Relaxed structures from a DFT study of Mo on Hf's site in HfO2 (P21/c)

They can include metastable forms and reference structures, such as a clean host or a free molecule. Learned potentials proposed many of the starting structures, and made any amorphous part.

A periodic cell (Hf47MoO96, atomic moments summing to 1.9 μB), relaxed in r2SCAN:
144
Lattice="-4.249 10.3634 -5.2171 -4.249 -10.3634 -5.2171 -6.8419 0 10.4537" pbc="T T T"
Mo -7.625 0.222 -8.88
O -8.679 -1.329 -7.715
O -6.867 0.887 -7.074
O -6.859 -4.313 -7.017
Hf -10.255 -0.217 -6.738
Hf -8.031 -2.806 -6.299
Hf -8.043 2.384 -6.301
O -6.322 -1.707 -6.024
O -6.317 3.459 -6.024
O -4.482 -9.13 -5.285
O -4.493 -3.926 -5.335
O -9.605 1.26 -5.328
O -4.498 1.253 -5.341
O -4.49 6.441 -5.333
O -9.12 -1.257 -5.098
O -7.29 -3.457 -4.409
O -7.283 1.706 -4.429
O -7.288 6.906 -4.406
Hf -5.571 -7.558 -4.123
Hf -10.691 -2.375 -4.125
Hf -5.573 -2.371 -4.13
Hf -5.573 2.806 -4.132
Hf -5.563 8.006 -4.128
Hf -8.467 -4.963 -3.686
Hf -3.355 -4.963 -3.692
Hf -8.469 0.216 -3.688
Hf -3.351 0.214 -3.689
Hf -8.464 5.403 -3.687
Hf -3.356 5.399 -3.691
O -6.749 -6.047 -3.41
O -11.863 -0.868 -3.405
O -6.749 -0.87 -3.408
O -6.749 4.309 -3.41
O -4.937 -9.032 -2.711
O -10.038 -3.847 -2.714
O -4.923 -3.845 -2.722
O -10.035 1.336 -2.717
O -4.918 1.335 -2.723
O -4.92 6.523 -2.719
O -4.441 -6.516 -2.487
O -9.552 -1.334 -2.484
O -4.437 -1.335 -2.487
O -9.554 3.849 -2.481
O -4.438 3.848 -2.487
O -7.727 -4.31 -1.794
O -2.612 -4.312 -1.801
O -12.834 0.868 -1.794
O -7.723 0.874 -1.8
O -2.607 0.867 -1.794
O -7.725 6.049 -1.795
Hf -6.011 -5.394 -1.518
Hf -11.121 -0.216 -1.511
Hf -6.008 -0.216 -1.518
Hf -6.006 4.965 -1.517
Hf -8.903 -2.806 -1.072
Hf -3.783 -2.808 -1.076
Hf -8.9 2.377 -1.074
Hf -3.784 2.372 -1.079
Hf -8.901 7.555 -1.074
O -7.183 -6.901 -0.797
O -12.289 -1.73 -0.796
O -7.184 -1.719 -0.796
O -2.062 -1.721 -0.801
O -2.06 3.449 -0.804
O -7.181 3.463 -0.795
O -7.183 8.639 -0.798
O -10.474 -3.922 -0.101
O -5.353 -3.923 -0.109
O -10.463 1.257 -0.105
O -5.355 1.257 -0.111
O -10.471 6.437 -0.104
O -5.353 6.438 -0.111
O -9.988 -6.437 0.134
O -4.869 -6.437 0.121
O -9.986 -1.255 0.132
O -4.872 -1.255 0.124
O -9.988 3.924 0.131
O -4.869 3.926 0.124
O -8.16 -8.639 0.818
O -13.271 -3.466 0.822
O -8.159 -3.461 0.817
O -13.272 1.715 0.821
O -8.156 1.722 0.816
O -3.046 1.725 0.815
O -8.159 6.902 0.817
Hf -6.441 -7.554 1.094
Hf -11.567 -2.371 1.096
Hf -6.442 -2.373 1.095
Hf -11.567 2.798 1.105
Hf -6.439 2.81 1.095
Hf -9.336 -4.964 1.541
Hf -9.332 0.219 1.535
Hf -4.221 0.219 1.534
Hf -9.335 5.396 1.538
O -7.616 -6.05 1.817
O -12.766 -0.857 1.805
O -7.618 -0.87 1.816
O -2.507 -0.871 1.813
O -12.728 4.319 1.822
O -7.615 4.312 1.816
O -10.902 -3.845 2.508
O -5.787 -3.847 2.501
O -10.901 1.333 2.508
O -5.79 1.335 2.505
O -10.903 6.517 2.507
O -10.417 -6.519 2.746
O -10.446 -1.33 2.736
O -5.307 -1.334 2.736
O -10.419 3.845 2.744
O -5.304 3.849 2.737
O -10.417 9.027 2.739
O -8.594 -4.314 3.433
O -8.594 0.867 3.43
O -3.479 0.87 3.426
O -8.593 6.047 3.43
Hf -11.982 -5.403 3.713
Hf -6.873 -5.4 3.708
Hf -11.987 -0.212 3.699
Hf -6.874 -0.217 3.708
Hf -11.984 4.967 3.713
Hf -6.875 4.966 3.708
Hf -9.771 -2.807 4.149
Hf -4.653 2.375 4.146
Hf -9.765 7.559 4.149
Hf -9.758 -8.004 4.167
Hf -9.765 2.374 4.151
O -8.05 -6.908 4.43
O -8.052 -1.722 4.425
O -8.047 3.458 4.43
O -6.223 1.257 5.122
O -5.739 -1.257 5.347
O -10.833 9.111 5.347
O -10.85 -6.44 5.359
O -10.849 -1.255 5.351
O -10.851 3.926 5.356
O -9.026 -3.458 6.039
O -9.026 1.722 6.044
Hf -7.306 -2.374 6.316
Hf -7.305 2.807 6.325
Hf -5.084 0.217 6.758
O -8.478 -0.872 7.044
O -8.48 4.311 7.041
O -6.658 1.333 7.745
Hf -7.728 -0.222 8.939

A periodic cell (Hf47MoO96, charge -2, atomic moments summing to 1.9 μB), relaxed in r2SCAN:
144
Lattice="-4.249 10.3634 -5.2171 -4.249 -10.3634 -5.2171 -6.8419 0 10.4537" pbc="T T T"
Mo -7.599 0.223 -8.676
O -8.696 -1.421 -7.695
O -6.854 -4.316 -7.026
O -6.843 0.872 -6.874
Hf -10.218 -0.212 -6.76
Hf -8.036 -2.827 -6.302
Hf -8.058 2.377 -6.32
O -6.315 -1.739 -6.019
O -6.32 3.473 -6.022
O -4.607 -8.99 -5.475
O -4.489 -3.919 -5.336
O -9.609 1.252 -5.286
O -4.477 1.26 -5.328
O -4.489 6.436 -5.339
O -9.108 -1.259 -5.087
O -7.288 -3.466 -4.396
O -7.308 1.75 -4.38
O -7.285 6.909 -4.412
Hf -5.513 -7.604 -4.134
Hf -10.683 -2.372 -4.133
Hf -5.575 -2.371 -4.134
Hf -5.581 2.806 -4.137
Hf -5.544 8.025 -4.146
Hf -8.447 -4.982 -3.686
Hf -3.352 -4.961 -3.696
Hf -8.469 0.227 -3.689
Hf -3.351 0.223 -3.693
Hf -8.457 5.41 -3.697
Hf -3.353 5.402 -3.696
O -6.737 -6.062 -3.408
O -11.85 -0.871 -3.406
O -6.748 -0.863 -3.414
O -6.748 4.317 -3.412
O -10.029 -3.85 -2.72
O -4.921 -3.837 -2.725
O -10.037 1.338 -2.702
O -4.934 1.334 -2.727
O -4.928 6.49 -2.734
O -5.132 -8.974 -2.614
O -4.412 -6.481 -2.495
O -9.548 -1.336 -2.48
O -4.441 -1.33 -2.494
O -9.544 3.847 -2.49
O -4.439 3.839 -2.493
O -7.723 -4.318 -1.793
O -2.604 -4.297 -1.805
O -12.826 0.859 -1.808
O -7.729 0.864 -1.786
O -2.628 0.87 -1.815
O -7.724 6.047 -1.797
Hf -6.001 -5.407 -1.534
Hf -11.12 -0.221 -1.505
Hf -6.004 -0.213 -1.521
Hf -6 4.965 -1.527
Hf -8.902 -2.812 -1.077
Hf -3.779 -2.801 -1.079
Hf -8.903 2.377 -1.071
Hf -3.774 2.375 -1.075
Hf -8.887 7.56 -1.073
O -7.179 -6.907 -0.798
O -12.281 -1.733 -0.797
O -7.179 -1.727 -0.805
O -2.097 -1.693 -0.807
O -7.179 3.458 -0.803
O -2.095 3.496 -0.798
O -7.183 8.634 -0.79
O -10.458 -3.936 -0.106
O -5.356 -3.923 -0.116
O -10.452 1.25 -0.105
O -5.362 1.259 -0.116
O -10.464 6.44 -0.105
O -5.351 6.431 -0.112
O -9.98 -6.44 0.128
O -4.874 -6.429 0.117
O -9.966 -1.261 0.126
O -4.877 -1.251 0.121
O -9.972 3.929 0.124
O -4.875 3.926 0.121
O -8.154 -8.634 0.815
O -8.155 -3.461 0.817
O -13.277 -3.448 0.83
O -13.251 1.736 0.798
O -8.154 1.724 0.819
O -3.049 1.719 0.807
O -8.155 6.897 0.82
Hf -6.431 -7.558 1.092
Hf -11.554 -2.356 1.11
Hf -6.436 -2.374 1.09
Hf -11.591 2.789 1.085
Hf -6.438 2.81 1.089
Hf -9.332 -4.971 1.541
Hf -9.338 0.218 1.539
Hf -4.208 0.221 1.533
Hf -9.339 5.397 1.542
O -7.606 -6.046 1.809
O -12.645 -0.855 1.83
O -7.607 -0.863 1.803
O -2.505 -0.874 1.808
O -12.715 4.336 1.817
O -7.614 4.314 1.812
O -10.892 -3.848 2.508
O -5.78 -3.848 2.495
O -10.892 1.341 2.518
O -5.795 1.337 2.489
O -10.899 6.528 2.507
O -10.413 -6.524 2.739
O -10.356 -1.343 2.748
O -5.307 -1.344 2.729
O -5.303 3.843 2.734
O -10.412 3.854 2.749
O -10.401 9.034 2.718
O -8.58 -4.312 3.427
O -3.517 0.828 3.442
O -8.579 0.872 3.427
O -8.593 6.051 3.434
Hf -11.979 -5.411 3.718
Hf -6.862 -5.404 3.707
Hf -11.974 -0.231 3.704
Hf -6.863 -0.218 3.696
Hf -11.985 4.965 3.711
Hf -6.875 4.97 3.702
Hf -9.758 -2.811 4.148
Hf -9.765 2.376 4.146
Hf -4.64 2.364 4.133
Hf -9.761 -8.028 4.176
Hf -9.776 7.587 4.159
O -8.033 -6.899 4.412
O -8.035 -1.721 4.421
O -8.039 3.458 4.422
O -6.212 1.258 5.096
O -10.828 -6.418 5.346
O -10.844 -1.255 5.35
O -5.729 -1.256 5.337
O -10.88 9.113 5.296
O -10.842 3.926 5.353
O -9.016 -3.45 6.039
O -9.011 1.724 6.037
Hf -7.299 -2.363 6.318
Hf -7.291 2.807 6.319
Hf -5.071 0.216 6.74
O -8.477 -0.865 7.032
O -8.472 4.312 7.032
O -6.628 1.319 7.682
Hf -7.717 -0.196 8.942

A periodic cell (Hf47MoO96, charge -4), relaxed in r2SCAN:
144
Lattice="-4.249 10.3634 -5.2171 -4.249 -10.3634 -5.2171 -6.8419 0 10.4537" pbc="T T T"
Mo -7.586 0.351 -8.303
O -8.642 -1.472 -7.715
O -6.308 1.595 -7.19
O -6.851 -4.305 -7.034
Hf -10.091 -0.164 -6.784
Hf -7.997 2.299 -6.405
Hf -8.033 -2.836 -6.284
O -6.318 -1.749 -5.981
O -6.396 3.696 -5.857
O -4.653 -8.972 -5.509
O -4.494 -3.919 -5.332
O -4.441 1.277 -5.303
O -4.489 6.427 -5.325
O -9.651 1.266 -5.23
O -9.088 -1.283 -5.069
O -7.224 1.637 -4.504
O -7.275 -3.496 -4.392
O -7.276 6.87 -4.418
Hf -5.521 -7.583 -4.155
Hf -5.584 2.821 -4.152
Hf -10.683 -2.364 -4.14
Hf -5.571 -2.356 -4.126
Hf -5.535 8.022 -4.14
Hf -8.448 -4.981 -3.669
Hf -3.363 -4.944 -3.696
Hf -8.468 0.235 -3.719
Hf -3.363 0.22 -3.706
Hf -8.464 5.392 -3.687
Hf -3.354 5.401 -3.696
O -6.754 -6.076 -3.387
O -11.852 -0.87 -3.409
O -6.765 -0.883 -3.389
O -6.813 4.232 -3.313
O -10.029 -3.854 -2.711
O -4.927 -3.832 -2.721
O -10.038 1.338 -2.683
O -4.944 1.328 -2.721
O -4.943 6.457 -2.727
O -5.252 -8.858 -2.61
O -4.393 -6.444 -2.506
O -9.55 -1.335 -2.476
O -4.455 -1.318 -2.469
O -9.571 3.844 -2.453
O -4.451 3.837 -2.486
O -2.579 -4.215 -1.85
O -7.715 -4.312 -1.786
O -12.824 0.863 -1.815
O -7.718 0.911 -1.825
O -2.635 0.881 -1.827
O -7.718 6.048 -1.792
Hf -5.984 -5.426 -1.519
Hf -11.119 -0.221 -1.507
Hf -6.017 -0.202 -1.517
Hf -6.01 4.945 -1.505
Hf -8.904 -2.814 -1.073
Hf -3.787 -2.794 -1.075
Hf -3.784 2.366 -1.081
Hf -8.856 7.559 -1.063
Hf -8.932 2.373 -1.043
O -7.2 -6.888 -0.781
O -12.277 -1.74 -0.812
O -7.194 -1.708 -0.787
O -2.141 -1.658 -0.773
O -2.129 3.53 -0.801
O -7.153 8.624 -0.789
O -7.216 3.477 -0.749
O -10.458 -3.933 -0.105
O -5.356 -3.911 -0.119
O -10.477 1.238 -0.098
O -5.372 1.264 -0.116
O -10.461 6.429 -0.101
O -5.348 6.421 -0.099
O -9.985 -6.433 0.136
O -4.913 -6.411 0.141
O -9.97 -1.267 0.126
O -4.883 -1.247 0.14
O -4.887 3.92 0.135
O -10.014 3.904 0.169
O -8.162 -8.624 0.823
O -13.278 -3.455 0.828
O -8.149 -3.467 0.816
O -13.345 1.722 0.774
O -8.14 1.688 0.809
O -3.061 1.723 0.787
O -8.152 6.883 0.83
Hf -6.423 -7.558 1.096
Hf -6.425 -2.382 1.097
Hf -11.573 -2.329 1.121
Hf -6.445 2.801 1.101
Hf -11.676 2.745 1.157
Hf -9.338 -4.959 1.55
Hf -9.33 0.194 1.55
Hf -4.177 0.218 1.552
Hf -9.362 5.384 1.559
O -7.632 -6.051 1.838
O -7.596 -0.892 1.826
O -2.474 -0.868 1.817
O -12.684 -0.839 1.778
O -12.741 4.337 1.846
O -7.634 4.295 1.835
O -5.777 -3.859 2.494
O -10.909 -3.836 2.514
O -10.772 1.343 2.484
O -5.784 1.324 2.487
O -10.892 6.55 2.509
O -10.429 -6.516 2.736
O -5.287 -1.358 2.735
O -10.387 -1.322 2.743
O -5.312 3.837 2.741
O -10.398 9.048 2.713
O -10.443 3.859 2.788
O -8.597 -4.295 3.433
O -3.505 0.833 3.445
O -8.53 0.875 3.432
O -8.6 6.045 3.443
Hf -12.172 -0.137 3.623
Hf -11.978 -5.406 3.716
Hf -6.895 -5.414 3.733
Hf -6.847 -0.227 3.699
Hf -12.003 4.977 3.737
Hf -6.883 4.969 3.714
Hf -9.758 2.35 4.148
Hf -4.625 2.351 4.136
Hf -9.789 -8.044 4.172
Hf -9.794 -2.767 4.15
Hf -9.787 7.608 4.168
O -8.064 -6.903 4.45
O -8.04 -1.714 4.425
O -8.04 3.458 4.432
O -6.201 1.251 5.093
O -10.842 -6.401 5.332
O -5.726 -1.261 5.338
O -10.912 9.071 5.272
O -10.832 -1.283 5.399
O -10.822 3.914 5.376
O -9.005 -3.458 6.017
O -8.978 1.695 6.034
Hf -7.305 -2.364 6.315
Hf -7.288 2.807 6.316
Hf -5.071 0.219 6.739
O -8.484 -0.884 7.048
O -8.479 4.301 7.039
O -6.626 1.316 7.671
Hf -7.726 -0.202 8.954

A periodic cell (Hf47MoO96, charge -3, atomic moments summing to 1 μB), relaxed in r2SCAN:
144
Lattice="-4.249 10.3634 -5.2171 -4.249 -10.3634 -5.2171 -6.8419 0 10.4537" pbc="T T T"
Mo -7.654 0.383 -8.402
O -8.69 -1.412 -7.709
O -6.851 -4.307 -7.028
Hf -10.184 -0.186 -6.771
O -6.54 1.035 -6.814
Hf -8.055 2.266 -6.42
Hf -8.034 -2.815 -6.301
O -6.315 -1.723 -6.009
O -6.333 3.513 -6.003
O -4.594 -9.013 -5.44
O -4.484 -3.919 -5.337
O -9.64 1.249 -5.264
O -4.406 1.254 -5.299
O -4.49 6.418 -5.332
O -9.094 -1.267 -5.08
O -7.283 -3.468 -4.401
O -7.308 1.714 -4.389
O -7.285 6.899 -4.421
Hf -5.534 -7.583 -4.154
Hf -5.603 2.797 -4.169
Hf -5.541 8.029 -4.153
Hf -10.679 -2.366 -4.138
Hf -5.571 -2.365 -4.133
Hf -8.449 -4.974 -3.685
Hf -3.352 -4.962 -3.694
Hf -8.474 0.23 -3.694
Hf -3.338 0.226 -3.687
Hf -8.459 5.399 -3.713
Hf -3.358 5.397 -3.696
O -6.75 -6.054 -3.41
O -11.847 -0.866 -3.403
O -6.754 -0.875 -3.402
O -6.758 4.302 -3.405
O -10.03 -3.849 -2.721
O -4.923 -3.832 -2.728
O -10.04 1.34 -2.693
O -4.935 1.331 -2.728
O -4.928 6.496 -2.731
O -5.336 -8.89 -2.64
O -4.405 -6.463 -2.521
O -9.552 -1.34 -2.476
O -4.44 -1.328 -2.495
O -9.543 3.845 -2.485
O -4.446 3.842 -2.501
O -7.72 -4.318 -1.791
O -2.598 -4.28 -1.817
O -12.826 0.858 -1.785
O -7.733 0.863 -1.783
O -2.619 0.874 -1.812
O -7.722 6.045 -1.802
Hf -5.985 -5.426 -1.533
Hf -11.116 -0.22 -1.501
Hf -6.005 -0.212 -1.523
Hf -6 4.964 -1.534
Hf -8.899 -2.816 -1.076
Hf -3.784 -2.803 -1.084
Hf -8.904 2.377 -1.07
Hf -3.787 2.372 -1.092
Hf -8.87 7.559 -1.075
O -7.192 -6.907 -0.804
O -12.284 -1.732 -0.795
O -7.183 -1.724 -0.799
O -2.123 -1.68 -0.807
O -7.183 3.463 -0.801
O -2.103 3.5 -0.819
O -7.165 8.628 -0.793
O -10.457 -3.931 -0.106
O -5.361 -3.916 -0.124
O -10.456 1.252 -0.099
O -5.378 1.262 -0.122
O -10.456 6.438 -0.106
O -5.348 6.433 -0.115
O -9.973 -6.433 0.132
O -4.903 -6.416 0.111
O -9.974 -1.256 0.124
O -4.879 -1.247 0.121
O -9.971 3.927 0.13
O -4.879 3.931 0.117
O -8.159 -8.625 0.825
O -13.274 -3.456 0.827
O -8.154 -3.46 0.822
O -8.148 1.725 0.816
O -3.084 1.735 0.785
O -8.15 6.897 0.822
O -13.287 1.78 0.87
Hf -6.418 -7.556 1.081
Hf -6.427 -2.38 1.089
Hf -11.572 -2.339 1.117
Hf -11.588 2.784 1.112
Hf -6.432 2.811 1.087
Hf -9.329 -4.971 1.543
Hf -9.314 0.213 1.535
Hf -4.201 0.223 1.537
Hf -9.338 5.399 1.547
O -7.606 -6.046 1.815
O -7.586 -0.862 1.802
O -2.508 -0.873 1.8
O -7.614 4.312 1.814
O -12.702 4.353 1.814
O -12.663 -0.855 1.858
O -5.777 -3.857 2.492
O -10.893 -3.848 2.509
O -10.832 1.336 2.507
O -5.801 1.338 2.487
O -10.89 6.536 2.508
O -10.407 -6.528 2.747
O -10.311 -1.359 2.73
O -5.301 -1.355 2.727
O -5.303 3.844 2.732
O -10.39 9.039 2.716
O -10.411 3.851 2.754
O -8.577 -4.321 3.432
O -8.555 0.867 3.433
O -8.59 6.048 3.436
O -3.552 0.808 3.455
Hf -11.976 -5.406 3.712
Hf -6.86 -5.412 3.71
Hf -11.925 -0.253 3.693
Hf -6.847 -0.22 3.7
Hf -11.994 4.955 3.721
Hf -6.872 4.973 3.705
Hf -4.64 2.361 4.135
Hf -9.762 -8.033 4.21
Hf -9.744 -2.816 4.151
Hf -9.746 2.371 4.156
Hf -9.785 7.589 4.167
O -8.025 -6.916 4.424
O -8.019 -1.726 4.419
O -8.025 3.459 4.428
O -6.209 1.257 5.106
O -10.827 -6.411 5.331
O -5.716 -1.253 5.34
O -10.908 9.064 5.267
O -10.823 -1.271 5.354
O -10.826 3.917 5.355
O -9.004 -3.451 6.035
O -8.972 1.718 6.049
Hf -7.29 -2.363 6.319
Hf -7.276 2.809 6.33
Hf -5.067 0.222 6.751
O -8.465 -0.87 7.038
O -8.466 4.316 7.03
O -6.622 1.322 7.703
Hf -7.708 -0.205 8.957

A periodic cell (Hf47MoO96, charge -1, atomic moments summing to 2.8 μB), relaxed in r2SCAN:
144
Lattice="-4.249 10.3634 -5.2171 -4.249 -10.3634 -5.2171 -6.8419 0 10.4537" pbc="T T T"
Mo -7.532 0.13 -8.742
O -8.698 -1.374 -7.692
O -6.857 -4.305 -7.028
O -6.811 0.907 -6.962
Hf -10.25 -0.207 -6.748
Hf -8.034 -2.817 -6.298
Hf -8.043 2.377 -6.31
O -6.317 -1.719 -6.021
O -6.321 3.477 -6.017
O -4.617 -8.984 -5.474
O -4.491 -3.915 -5.339
O -9.605 1.256 -5.318
O -4.479 1.261 -5.332
O -4.488 6.443 -5.338
O -9.117 -1.254 -5.094
O -7.29 -3.46 -4.404
O -7.303 1.733 -4.399
O -7.291 6.908 -4.414
Hf -5.548 -7.592 -4.146
Hf -10.685 -2.376 -4.131
Hf -5.574 -2.371 -4.134
Hf -5.58 2.81 -4.136
Hf -5.561 8.018 -4.146
Hf -8.456 -4.974 -3.689
Hf -3.355 -4.962 -3.698
Hf -8.471 0.22 -3.687
Hf -3.352 0.222 -3.692
Hf -8.465 5.406 -3.695
Hf -3.352 5.405 -3.7
O -6.745 -6.055 -3.413
O -11.852 -0.872 -3.411
O -6.752 -0.865 -3.415
O -6.753 4.316 -3.413
O -4.975 -9.019 -2.695
O -10.033 -3.85 -2.721
O -4.924 -3.845 -2.728
O -10.039 1.337 -2.714
O -4.937 1.337 -2.73
O -4.922 6.508 -2.731
O -4.425 -6.509 -2.495
O -9.549 -1.339 -2.485
O -4.444 -1.332 -2.494
O -9.549 3.844 -2.484
O -4.443 3.85 -2.497
O -7.723 -4.318 -1.798
O -2.61 -4.306 -1.804
O -12.835 0.857 -1.804
O -7.732 0.864 -1.791
O -2.638 0.87 -1.814
O -7.726 6.048 -1.8
Hf -6.003 -5.404 -1.531
Hf -11.124 -0.222 -1.511
Hf -6.01 -0.214 -1.523
Hf -6.007 4.966 -1.526
Hf -8.896 -2.812 -1.081
Hf -3.783 -2.804 -1.082
Hf -8.906 2.373 -1.072
Hf -3.787 2.38 -1.084
Hf -8.898 7.553 -1.076
O -7.179 -6.905 -0.801
O -12.278 -1.737 -0.8
O -7.179 -1.728 -0.806
O -2.09 -1.703 -0.808
O -7.186 3.46 -0.803
O -2.107 3.501 -0.804
O -7.182 8.637 -0.801
O -10.455 -3.94 -0.113
O -5.355 -3.926 -0.115
O -10.465 1.246 -0.105
O -5.365 1.257 -0.118
O -10.467 6.434 -0.105
O -5.351 6.435 -0.117
O -9.979 -6.442 0.125
O -4.871 -6.434 0.118
O -9.966 -1.262 0.124
O -4.876 -1.253 0.118
O -9.987 3.92 0.129
O -4.881 3.929 0.12
O -8.15 -8.639 0.806
O -8.156 -3.465 0.815
O -13.272 -3.45 0.823
O -13.295 1.715 0.819
O -8.157 1.72 0.815
O -3.062 1.728 0.807
O -8.156 6.898 0.815
Hf -6.434 -7.556 1.09
Hf -11.529 -2.392 1.094
Hf -6.438 -2.377 1.089
Hf -11.597 2.783 1.095
Hf -6.442 2.808 1.086
Hf -9.329 -4.977 1.538
Hf -9.331 0.212 1.534
Hf -4.219 0.219 1.524
Hf -9.342 5.395 1.539
O -7.61 -6.055 1.815
O -12.625 -0.889 1.829
O -7.605 -0.866 1.804
O -2.509 -0.868 1.808
O -12.726 4.325 1.821
O -7.618 4.312 1.809
O -10.889 -3.857 2.508
O -5.786 -3.848 2.497
O -10.889 1.328 2.512
O -5.788 1.336 2.49
O -10.902 6.524 2.506
O -10.423 -6.525 2.738
O -10.364 -1.346 2.75
O -5.302 -1.341 2.729
O -10.421 3.846 2.745
O -5.304 3.846 2.728
O -10.408 9.033 2.722
O -8.582 -4.321 3.429
O -8.583 0.869 3.427
O -3.49 0.859 3.424
O -8.595 6.05 3.43
Hf -11.985 -5.405 3.714
Hf -6.869 -5.411 3.713
Hf -11.954 -0.229 3.718
Hf -6.866 -0.219 3.696
Hf -11.983 4.969 3.711
Hf -6.875 4.966 3.698
Hf -9.751 -2.815 4.147
Hf -9.76 2.377 4.145
Hf -4.649 2.373 4.134
Hf -9.782 -8.025 4.166
Hf -9.771 7.582 4.152
O -8.05 -6.905 4.429
O -8.034 -1.725 4.421
O -8.04 3.457 4.418
O -6.212 1.254 5.094
O -10.848 -6.414 5.349
O -5.729 -1.258 5.336
O -10.876 9.127 5.314
O -10.842 -1.258 5.35
O -10.847 3.928 5.351
O -9.018 -3.456 6.04
O -9.016 1.726 6.037
Hf -7.301 -2.365 6.318
Hf -7.296 2.805 6.312
Hf -5.072 0.214 6.739
O -8.479 -0.864 7.027
O -8.475 4.312 7.031
O -6.633 1.318 7.68
Hf -7.728 -0.19 8.936

A periodic cell (Hf47MoO96, charge +1, atomic moments summing to 0.9 μB), relaxed in r2SCAN:
144
Lattice="-4.249 10.3634 -5.2171 -4.249 -10.3634 -5.2171 -6.8419 0 10.4537" pbc="T T T"
Mo -7.573 0.265 -8.902
O -9.105 1.298 -7.981
O -8.673 -1.315 -7.706
O -6.885 0.856 -7.084
O -6.86 -4.311 -7.015
Hf -10.26 -0.231 -6.733
Hf -8.034 -2.804 -6.294
Hf -8.042 2.395 -6.287
O -6.318 -1.708 -6.022
O -6.315 3.444 -6.026
O -4.459 -9.128 -5.296
O -4.494 -3.93 -5.332
O -4.507 1.244 -5.34
O -9.601 1.262 -5.348
O -4.487 6.453 -5.33
O -9.125 -1.259 -5.093
O -7.292 -3.458 -4.407
O -7.281 1.7 -4.432
O -7.281 6.909 -4.396
Hf -5.586 -7.547 -4.135
Hf -10.692 -2.377 -4.118
Hf -5.575 -2.379 -4.122
Hf -5.575 2.805 -4.125
Hf -5.559 8.008 -4.109
Hf -8.473 -4.965 -3.686
Hf -3.357 -4.968 -3.69
Hf -8.466 0.209 -3.69
Hf -3.355 0.211 -3.686
Hf -8.465 5.403 -3.681
Hf -3.361 5.398 -3.685
O -6.75 -6.047 -3.411
O -11.87 -0.87 -3.396
O -6.746 -0.873 -3.406
O -6.75 4.307 -3.408
O -4.918 -3.852 -2.717
O -10.039 -3.848 -2.71
O -10.034 1.328 -2.721
O -4.918 1.334 -2.719
O -4.923 6.528 -2.712
O -4.454 -6.536 -2.485
O -9.555 -1.333 -2.48
O -4.432 -1.339 -2.481
O -9.56 3.846 -2.477
O -4.44 3.848 -2.485
O -7.729 -4.311 -1.793
O -2.611 -4.32 -1.799
O -12.845 0.876 -1.777
O -7.724 0.869 -1.8
O -2.603 0.868 -1.796
O -7.729 6.05 -1.79
Hf -6.014 -5.393 -1.514
Hf -11.124 -0.215 -1.513
Hf -6.006 -0.22 -1.514
Hf -6.011 4.965 -1.512
Hf -8.899 -2.804 -1.072
Hf -3.774 -2.808 -1.067
Hf -8.898 2.371 -1.078
Hf -3.791 2.372 -1.079
Hf -8.907 7.555 -1.073
O -7.184 -6.899 -0.791
O -12.295 -1.724 -0.787
O -7.183 -1.72 -0.791
O -2.029 -1.727 -0.789
O -2.058 3.448 -0.801
O -7.185 3.458 -0.795
O -7.185 8.643 -0.792
O -10.48 -3.915 -0.096
O -5.347 -3.924 -0.105
O -10.485 1.261 -0.099
O -5.354 1.256 -0.107
O -10.474 6.432 -0.102
O -5.356 6.439 -0.106
O -9.992 -6.435 0.13
O -4.868 -6.442 0.124
O -9.993 -1.255 0.134
O -4.867 -1.258 0.129
O -9.996 3.917 0.141
O -4.871 3.922 0.124
O -8.164 -8.646 0.821
O -13.263 -3.475 0.819
O -8.16 -3.463 0.819
O -8.166 1.72 0.817
O -3.037 1.718 0.812
O -8.163 6.906 0.819
O -13.328 1.669 0.856
Hf -6.446 -7.559 1.097
Hf -11.565 -2.391 1.083
Hf -6.441 -2.376 1.099
Hf -11.525 2.818 1.118
Hf -6.443 2.805 1.097
Hf -9.333 -4.966 1.537
Hf -9.336 0.216 1.534
Hf -4.222 0.217 1.538
Hf -9.327 5.403 1.537
O -7.624 -6.062 1.828
O -12.852 -0.874 1.804
O -7.628 -0.875 1.821
O -2.506 -0.873 1.821
O -12.742 4.279 1.829
O -7.616 4.312 1.817
O -5.794 -3.853 2.508
O -10.904 -3.848 2.505
O -10.931 1.327 2.503
O -5.791 1.331 2.508
O -10.905 6.508 2.511
O -10.419 -6.521 2.741
O -10.489 -1.33 2.728
O -5.311 -1.332 2.741
O -10.419 3.838 2.735
O -5.306 3.846 2.737
O -10.424 9.025 2.761
O -8.601 -4.323 3.436
O -8.611 0.858 3.43
O -3.463 0.882 3.419
O -8.591 6.052 3.427
Hf -11.989 -5.396 3.711
Hf -6.882 -5.406 3.712
Hf -11.982 -0.219 3.726
Hf -6.881 -0.219 3.713
Hf -11.986 4.966 3.717
Hf -6.873 4.963 3.706
Hf -9.781 -7.982 4.123
Hf -9.773 -2.814 4.15
Hf -4.653 2.374 4.146
Hf -9.769 2.37 4.153
Hf -9.758 7.55 4.151
O -8.061 -1.726 4.429
O -8.055 3.457 4.426
O -8.063 -6.927 4.459
O -6.226 1.255 5.12
O -10.846 -6.449 5.354
O -10.851 -1.257 5.352
O -5.747 -1.26 5.357
O -10.857 3.929 5.354
O -10.781 9.152 5.413
O -9.028 -3.47 6.04
O -9.034 1.721 6.04
Hf -7.312 -2.381 6.321
Hf -7.314 2.809 6.315
Hf -5.088 0.214 6.76
O -8.479 -0.873 7.05
O -8.485 4.311 7.042
O -6.663 1.339 7.739
Hf -7.734 -0.218 8.935
